Relaxed structures: TaNb2W3C3

In TaNb2W3C3, every Nb atom was replaced by Ti, V or Zr. Each began in the structure of TaNb2W3C3, and the atoms and the lattice relaxed within its symmetry.

TaNb2W3C3 (P3m1), relaxed in rSCAN (VASP):
{"group": "P3m1", "cell": {"a": 3.094, "c": 14.311}, "sites": [["C", "1b", "1/3", "2/3", 0.0061], ["C", "1b", "1/3", "2/3", 0.3246], ["C", "1b", "1/3", "2/3", 0.6713], ["Nb", "1a", 0, 0, 0.9179], ["Nb", "1c", "2/3", "1/3", 0.4126], ["Ta", "1a", 0, 0, 0.585], ["W", "1a", 0, 0, 0.2439], ["W", "1c", "2/3", "1/3", 0.0866], ["W", "1c", "2/3", "1/3", 0.752]]}

TaTi2W3C3 (P3m1), relaxed in PBEsol (our DFT code):
{"group": "P3m1", "cell": {"a": 3.022, "c": 14.271}, "sites": [["C", "1b", "1/3", "2/3", 0.0012], ["C", "1b", "1/3", "2/3", 0.3297], ["C", "1b", "1/3", "2/3", 0.6708], ["Ta", "1a", 0, 0, 0.5826], ["Ti", "1a", 0, 0, 0.9186], ["Ti", "1c", "2/3", "1/3", 0.4123], ["W", "1a", 0, 0, 0.2456], ["W", "1c", "2/3", "1/3", 0.0855], ["W", "1c", "2/3", "1/3", 0.7537]]}

TaTi2W3C3 (P3m1), relaxed in rSCAN (VASP):
{"group": "P3m1", "cell": {"a": 3.033, "c": 14.314}, "sites": [["C", "1b", "1/3", "2/3", 0.0018], ["C", "1b", "1/3", "2/3", 0.3289], ["C", "1b", "1/3", "2/3", 0.671], ["Ta", "1a", 0, 0, 0.5826], ["Ti", "1a", 0, 0, 0.9183], ["Ti", "1c", "2/3", "1/3", 0.4125], ["W", "1a", 0, 0, 0.2449], ["W", "1c", "2/3", "1/3", 0.086], ["W", "1c", "2/3", "1/3", 0.7541]]}

TaV2W3C3 (P3m1), relaxed in PBEsol (our DFT code):
{"group": "P3m1", "cell": {"a": 3.001, "c": 13.815}, "sites": [["C", "1b", "1/3", "2/3", 0.3361], ["C", "1b", "1/3", "2/3", 0.6709], ["C", "1b", "1/3", "2/3", 0.9951], ["Ta", "1a", 0, 0, 0.5795], ["V", "1a", 0, 0, 0.9191], ["V", "1c", "2/3", "1/3", 0.4114], ["W", "1a", 0, 0, 0.2483], ["W", "1c", "2/3", "1/3", 0.0827], ["W", "1c", "2/3", "1/3", 0.757]]}

TaV2W3C3 (P3m1), relaxed in rSCAN (VASP):
{"group": "P3m1", "cell": {"a": 3.011, "c": 13.856}, "sites": [["C", "1b", "1/3", "2/3", 0.3354], ["C", "1b", "1/3", "2/3", 0.6711], ["C", "1b", "1/3", "2/3", 0.9955], ["Ta", "1a", 0, 0, 0.5796], ["V", "1a", 0, 0, 0.9191], ["V", "1c", "2/3", "1/3", 0.4113], ["W", "1a", 0, 0, 0.2474], ["W", "1c", "2/3", "1/3", 0.0834], ["W", "1c", "2/3", "1/3", 0.7573]]}

TaZr2W3C3 (P3m1), relaxed in PBEsol (our DFT code):
{"group": "P3m1", "cell": {"a": 3.105, "c": 14.768}, "sites": [["C", "1b", "1/3", "2/3", 0.0116], ["C", "1b", "1/3", "2/3", 0.3191], ["C", "1b", "1/3", "2/3", 0.6709], ["Ta", "1a", 0, 0, 0.588], ["W", "1a", 0, 0, 0.2419], ["W", "1c", "2/3", "1/3", 0.0891], ["W", "1c", "2/3", "1/3", 0.7486], ["Zr", "1a", 0, 0, 0.9183], ["Zr", "1c", "2/3", "1/3", 0.4125]]}

TaZr2W3C3 (P3m1), relaxed in rSCAN (VASP):
{"group": "P3m1", "cell": {"a": 3.121, "c": 14.798}, "sites": [["C", "1b", "1/3", "2/3", 0.0123], ["C", "1b", "1/3", "2/3", 0.318], ["C", "1b", "1/3", "2/3", 0.6712], ["Ta", "1a", 0, 0, 0.5882], ["W", "1a", 0, 0, 0.2411], ["W", "1c", "2/3", "1/3", 0.0896], ["W", "1c", "2/3", "1/3", 0.749], ["Zr", "1a", 0, 0, 0.9183], ["Zr", "1c", "2/3", "1/3", 0.4124]]}

TaV2W3C3 (P3m1), held on the lattice of TaNb2W3C3, relaxed in r2SCAN (our DFT code):
{"group": "P3m1", "cell": {"a": 3.093, "c": 14.325}, "sites": [["C", "1b", "1/3", "2/3", 0.3332], ["C", "1b", "1/3", "2/3", 0.6716], ["C", "1b", "1/3", "2/3", 0.9974], ["Ta", "1a", 0, 0, 0.5825], ["V", "1a", 0, 0, 0.9222], ["V", "1c", "2/3", "1/3", 0.4078], ["W", "1a", 0, 0, 0.2481], ["W", "1c", "2/3", "1/3", 0.0824], ["W", "1c", "2/3", "1/3", 0.7548]]}

TaV2W3C3 (P3m1), held on the lattice of TaNb2W3C3, relaxed in PBEsol (our DFT code):
{"group": "P3m1", "cell": {"a": 3.077, "c": 14.255}, "sites": [["C", "1b", "1/3", "2/3", 0.3335], ["C", "1b", "1/3", "2/3", 0.6716], ["C", "1b", "1/3", "2/3", 0.9971], ["Ta", "1a", 0, 0, 0.5827], ["V", "1a", 0, 0, 0.9223], ["V", "1c", "2/3", "1/3", 0.4076], ["W", "1a", 0, 0, 0.2487], ["W", "1c", "2/3", "1/3", 0.0817], ["W", "1c", "2/3", "1/3", 0.7547]]}

TaV2W3C3 (P3m1), held on the lattice of TaNb2W3C3, relaxed in rSCAN (VASP):
{"group": "P3m1", "cell": {"a": 3.094, "c": 14.312}, "sites": [["C", "1b", "1/3", "2/3", 0.3326], ["C", "1b", "1/3", "2/3", 0.672], ["C", "1b", "1/3", "2/3", 0.9978], ["Ta", "1a", 0, 0, 0.5829], ["V", "1a", 0, 0, 0.9223], ["V", "1c", "2/3", "1/3", 0.4073], ["W", "1a", 0, 0, 0.2478], ["W", "1c", "2/3", "1/3", 0.0824], ["W", "1c", "2/3", "1/3", 0.7549]]}
